Ba2ZrFeO6 (Fm-3m)

The starting structure is that of Sr2HfFeO6 (I4/mmm), with Hf replaced by Zr and Sr replaced by Ba.

PBE: plane-wave DFT (VASP), gave the structure
MACE-MPA-0: machine-learned potential, relaxed for itself
r2SCAN: meta-GGA DFT (VASP), at the PBE geometry

Computing times, on virtual CPUs of a shared server
Method | k-points | Work | Runs | Total CPU time
r2SCAN (VASP) | 7×7×7 | 3 cells of 10 atoms, fixed geometry | 8 | 54 min
MACE-MPA-0 | n/a | 3 cells of 10 atoms, relaxed, some with phonons and elastic constants | 32 | 0.5 min
This crystal was computed as one of a series. A total includes any relaxation, mostly from another method's geometry, and further runs for band edges, spin states, other properties or references, whose cells and meshes can differ.

The density of states is a broadened average over interpolated bands, and can be 20% or more from the value at the Fermi level itself. PBE often misses the gap of magnetic compounds like this one. The spins were started parallel, and another order may lie lower.

data_Ba2ZrFeO6
_symmetry_space_group_name_H-M 'Fm-3m'
_symmetry_Int_Tables_number 225
_cell_length_a 8.095
_cell_length_b 8.095
_cell_length_c 8.095
_cell_angle_alpha 90
_cell_angle_beta 90
_cell_angle_gamma 90
loop_
_atom_site_label
_atom_site_fract_x
_atom_site_fract_y
_atom_site_fract_z
O1 0 0 0.2393
Fe1 0 0 0
Zr1 0 0 0.5
Ba1 0.25 0.25 0.25

At 0 K, MACE-MPA-0 finds no imaginary vibration in a supercell of 80 atoms.

Property | Method and value
Formation energy (eV/atom) | PBE gives −2.592
Spin moment per atom (μB) | PBE gives 0.20, r2SCAN gives 0.40
Volume per atom (Å³) | PBE gives 13.26, MACE-MPA-0 gives 14.25
Bulk modulus (GPa) | MACE-MPA-0 gives 116
Density of states at E_F (states/eV per atom) | PBE gives 0.40, r2SCAN gives 0.16

It has no band gap in PBE, and the states at the Fermi level are mainly Fe d. In Quantum ESPRESSO, PBE converged to another spin state. Local-orbital PBE in the program CP2K has no result, as it didn't converge within the allowed steps.